Crystal record: Mg4Sc4ZnNi (Cmmm)

Mg4Sc4ZnNi was modelled from Mg2Sc2Cu (I4/mmm) by replacing 50% of the Cu by Zn in an ordered pattern, then replacing Cu by Ni.

Method
r2SCAN: meta-GGA DFT, gave the structure
HSE06: hybrid DFT, relaxed for itself
PBEsol: plane-wave DFT, relaxed for itself
SevenNet-l3i5: machine-learned potential, relaxed for itself

Computing times, on virtual CPUs of a shared AMD EPYC server
Method | k-points | One run
r2SCAN | 7×7×7 | 76 s on 1 CPU
PBEsol | 7×7×7 | 50 s on 1 CPU
r2SCAN (second run) | 7×7×7 | 50 s on 1 CPU
HSE06 | 7×7×7 | 65 s on 12 CPUs
SevenNet-l3i5 | n/a | under 1 s on 1 CPU
One run is the wall time to compute the 10-atom cell from scratch, at fixed geometry with those k-points, plus any analysis of its bands, orbitals and charges, which differs between methods.

The properties listed below are for a state with no moment on Ni. HSE06 tends to make a metal's bands too wide and its moments too large, so a GGA is often nearer to measurement. The density of states is a broadened average over interpolated bands, and can be 20% or more from the value at the Fermi level itself.

Structure
The crystal is orthorhombic (Cmmm). Its primitive cell in POSCAR format:
Mg4Sc4ZnNi
1.0
3.2718 0 -3.2718
3.2704 0 3.2704
-1.6359 -9.6688 1.6359
Mg Sc Zn Ni
4 4 1 1
Direct
0.8026 0 0.6053
0.3027 0.5 0.6055
0.6973 0.5 0.3945
0.1974 0 0.3947
0.5807 0 0.1613
0.0807 0.5 0.1614
0.9193 0.5 0.8386
0.4193 0 0.8387
0 0 0
0.5 0.5 0

Stability
At 0 K, r2SCAN finds it unstable, with imaginary vibration at the zone centre (down to 52i cm⁻¹).

Properties
Property | r2SCAN | HSE06 | PBEsol | SevenNet-l3i5
Formation energy (eV/atom) | −0.201 | −0.197 | −0.188 | −0.175
Volume per atom (Å³) | 20.69 | 20.86 | 20.31 | 21.25
Bulk modulus (GPa) | n/a | 57 | 56 | 50
Density of states at E_F (states/eV per atom) | 0.68 | 0.48 | 0.81 | n/a
Shear modulus (GPa) | n/a | 34 | 28 | 20
Debye temperature from elasticity (K) | n/a | 392 | 353 | 301

It has no band gap in r2SCAN, and the states at the Fermi level are mainly Sc d. It has none in HSE06 either.